Computed properties of PdAu2InSb2 (P-4m2)

This crystal was derived from AgAu2InSb2 (P-4m2; itself made from AuIn2 by substitution) by replacing Ag by Pd.

r2SCAN: meta-GGA DFT (our DFT code), gave the structure
PBEsol: plane-wave DFT (our DFT code), relaxed for itself

Computing times, on virtual CPUs of a shared AMD EPYC server
Method | k-points | One run
r2SCAN (our DFT code) | 8×8×6 | 2 min on 1 CPU
PBEsol (our DFT code) | 8×8×6 | 67 s on 1 CPU
TPSS (VASP) | 8×8×6 | not given
r2SCAN-L (VASP) | 8×8×6 | not given
HSE06 (our DFT code) | 7×7×5 | 1.8 min on 4 CPUs
One run is the wall time to compute the 6-atom cell from scratch, at fixed geometry with those k-points, plus any analysis of its bands, orbitals and charges, which differs between methods.

A machine-learned potential finds that this structure, once disturbed, distorts and gains at least 47 meV per atom. The plasma energy is the unscreened one, from the bands' slopes on the Fermi surface, which was sampled on a fine grid of its own, and not on the k-mesh. It is not the plasmon's energy, which is shifted by transitions between bands. Among metals that have been measured, Drude fits to optical data mostly come within 10% of such values for simple and noble metals. They are up to about 40% lower for transition metals and their compounds, and lower still for strongly correlated ones. The mean over directions is a root mean square. Spin-orbit coupling can matter with Au: in tests on metals with 5d elements, it lowered the plasma energy by 5% typically and 17% at most. The product ρλ of resistivity and mean free path follows from the Fermi surface alone, which was sampled on a fine grid of its own, and not on the k-mesh. It assumes one mean free path λ for all electrons, and gives neither ρ nor λ by itself. The smaller it is, the less resistivity a thin film's or wire's surfaces add. As a guide to real films it is rough: among metals that have been measured, fits to resistivity against thickness match it for some, and are larger for most, at times tenfold. The mean over directions is a harmonic one. Spin-orbit coupling can matter with Au: in tests on W and Pt, it raised ρλ by 10 to 25%.

The crystal is tetragonal (P-4m2). Its primitive cell in extended XYZ format, in Å:
6
Lattice="4.6735 0 0 0 4.6735 0 0 0 6.3325" pbc="T T T"
Pd 2.337 2.337 0
In 0 0 3.166
Sb 2.337 2.337 3.166
Sb 0 0 0
Au 2.337 0 4.747
Au 0 2.337 1.586

Property | Method and value
Formation energy (eV/atom) | r2SCAN gives −0.044, PBEsol gives −0.039
Volume per atom (Å³) | r2SCAN gives 23.05, PBEsol gives 22.54
Drude plasma energy (mean over directions), in eV | r2SCAN gives 4.40, PBEsol gives 4.34
Resistivity times mean free path, ρλ (mean over directions), in 10⁻¹⁶ Ω m² | r2SCAN gives 17.3, PBEsol gives 17.8

It has no band gap in r2SCAN. It has none in HSE06 either.

At 0 K, PBEsol finds it unstable, with imaginary vibration at the zone centre (down to 50i cm⁻¹).